Computed properties of MnAl3N (P4/mmm)

MnAl3N was modelled from MnFe3N (P4/mmm; itself made from Fe4N by substitution) by replacing Fe by Al.

Method
Structure relaxed by PBEsol in the program VASP. Relaxed separately: the machine-learned potential SevenNet-l3i5.

Computing times, on virtual CPUs of a shared server
Method | k-points | One run
PBEsol (VASP) | 9×9×10 | 1.7 min on 1 CPU
SevenNet-l3i5 | n/a | under 1 s on 1 CPU
One run is the wall time to compute the 5-atom cell from scratch, at fixed geometry with those k-points, plus any analysis of its bands, orbitals and charges, which differs between methods.

A machine-learned potential finds that this structure, once disturbed, distorts and gains at least 84 meV per atom. The density of states is a broadened average over interpolated bands, and can be 20% or more from the value at the Fermi level itself. The formation energy's elemental references include antiferromagnetic fcc Mn. Bulk MnAl3N was computed with parallel spins. At its relaxed geometry under PBEsol, the lower of two antiparallel starts ends about 155 meV per magnetic atom higher, and no other order was tried.

Properties
Formation energy (eV/atom): PBEsol gives −0.100, SevenNet-l3i5 gives −0.161
Spin moment per atom (μB): PBEsol gives 0.52
Volume per atom (Å³): PBEsol gives 12.67, SevenNet-l3i5 gives 12.54
Bulk modulus (GPa): SevenNet-l3i5 gives 75
Density of states at E_F (states/eV per atom): PBEsol gives 0.51

It has no band gap in PBEsol, and the states at the Fermi level are mainly Mn d. In GPAW, PBEsol gives a formation energy of −0.057 eV/atom.

Stability
At 0 K, SevenNet-l3i5 finds it unstable, with imaginary vibration at the zone centre (down to 82i cm⁻¹).

Structure
The crystal is tetragonal (P4/mmm). Its primitive cell in POSCAR format:
MnAl3N
1.0
0 2.7552 -2.7552
0 2.7552 2.7552
4.1733 0 0
N Mn Al
1 1 3
Direct
0.5 0.5 0.5
0.5 0.5 0
0 0.5 0.5
0.5 0 0.5
0 0 0